Computed properties of V3Zn6AlGa2 (C2/m)

This crystal was built from VZn2Ga (P4/mmm) by replacing 33.3% of the Ga by Al in an ordered pattern.

We optimised the atoms and lattice with plane-wave r2SCAN in our DFT code, keeping the symmetry. For comparison we relaxed it with the hybrid HSE06 (our DFT code), PBEsol (our DFT code) and the machine-learned potential PET-OMat-S.

Computing times, on virtual CPUs of a shared AMD EPYC server
Method | k-points | One run
r2SCAN (our DFT code) | 7×7×5 | 1.8 min on 1 CPU
PBEsol (our DFT code) | 7×7×5 | 78 s on 1 CPU
v2-sregTM (VASP) | 7×7×5 | not given
r2SCAN+SOC (our DFT code) | 7×7×5 | 2.5 min on 2 CPUs
HSE06 (our DFT code) | 7×7×5 | 2.1 min on 8 CPUs
PET-OMat-S | n/a | under 1 s on 1 CPU
One run is the wall time to compute the 12-atom cell from scratch, at fixed geometry with those k-points, plus any analysis of its bands, orbitals and charges, which differs between methods.

HSE06 tends to make a metal's bands too wide and its moments too large, so a GGA is often nearer to measurement. The density of states is a broadened average over interpolated bands, and can be 20% or more from the value at the Fermi level itself. The k-mesh alone can make changes of about 3% in the density of states, so its trend here is hardly resolved.

The crystal is monoclinic, C2/m (No. 12), with a = 9.400 Å, b = 5.316 Å, c = 6.584 Å, β = 91.7°. Its sites are V 4i (0.332, 0, 0.165), 2c (0, 0, 1/2); Zn 8j (0.082, 0.251, 0.168), 4f (1/4, 1/4, 1/2); Al 2d (0, 1/2, 1/2); Ga 4i (0.833, 0, 0.166).

At 0 K, r2SCAN finds no imaginary vibration at the zone centre.

Property | Method and value
Formation energy (eV/atom) | r2SCAN gives −0.179, HSE06 gives −0.171, PBEsol gives −0.164, PET-OMat-S gives −0.136
Volume per atom (Å³) | r2SCAN gives 13.70, HSE06 gives 13.91, PBEsol gives 13.51, PET-OMat-S gives 14.19
Bulk modulus (GPa) | PBEsol gives 136, PET-OMat-S gives 113
Density of states within 0.4 eV of E_F (states/eV per atom) | r2SCAN gives 0.33, HSE06 gives 0.24, PBEsol gives 0.41
Shear modulus (GPa) | PBEsol gives 86, PET-OMat-S gives 68
Debye temperature from elasticity (K) | PBEsol gives 477, PET-OMat-S gives 427

It has no band gap in r2SCAN, and the states at the Fermi level are mainly V d. It has none in HSE06 either.